Tetragonal WPtAu from first principles

The starting structure is a calculated one from the Alexandria database (agm001010384).

Our DFT code relaxed the cell in r2SCAN, with our DFT code's soft PAW datasets, plane waves to 500 eV, Gaussian smearing of 0.1 eV. A copy was also relaxed with PBEsol (our DFT code) and the machine-learned potential PET-OMat-S.

Computing times, on virtual CPUs of a shared AMD EPYC server
Method | k-points | One run
r2SCAN (our DFT code) | 13×13×3 | 48 s on 1 CPU
r2SCAN (VASP) | 13×13×3 | not given
PBEsol (our DFT code) | 13×13×3 | 37 s on 1 CPU
TM (VASP) | 13×13×3 | not given
r2SCAN+SOC (our DFT code) | 13×13×3 | 92 s on 1 CPU
HSE06 (our DFT code) | 12×12×3 | 78 s on 6 CPUs
HSEsol (our DFT code) | 12×12×3 | 88 s on 6 CPUs
PET-OMat-S | n/a | under 1 s on 1 CPU
One run is the wall time to compute the 6-atom cell from scratch, at fixed geometry with those k-points, plus any analysis of its bands, orbitals and charges, which differs between methods.

The density of states is a broadened average over interpolated bands, and can be 20% or more from the value at the Fermi level itself.

The crystal is tetragonal (P4/nmm). Its primitive cell in POSCAR format:
WPtAu
1.0
2.7925 0 0
0 2.7925 0
0 0 12.4644
W Pt Au
2 2 2
Direct
0.5 0 0.0863
0 0.5 0.9137
0.5 0 0.7654
0 0.5 0.2346
0.5 0 0.4106
0 0.5 0.5894

Property | r2SCAN | PBEsol | PET-OMat-S
Formation energy (eV/atom) | −0.116 | −0.133 | −0.126
Volume per atom (Å³) | 16.20 | 15.88 | 16.48
Bulk modulus (GPa) | n/a | 242 | 196
Density of states at E_F (states/eV per atom) | 0.41 | 0.43 | n/a
Shear modulus (GPa) | n/a | 68 | 52
Debye temperature from elasticity (K) | n/a | 246 | 216
Highest phonon at Γ (cm⁻¹) | n/a | 219 | 205

It has no band gap in r2SCAN, and the states at the Fermi level are mainly W d and Pt d. It has none in HSE06 or HSEsol either.

At 0 K, PBEsol finds no imaginary vibration at the zone centre.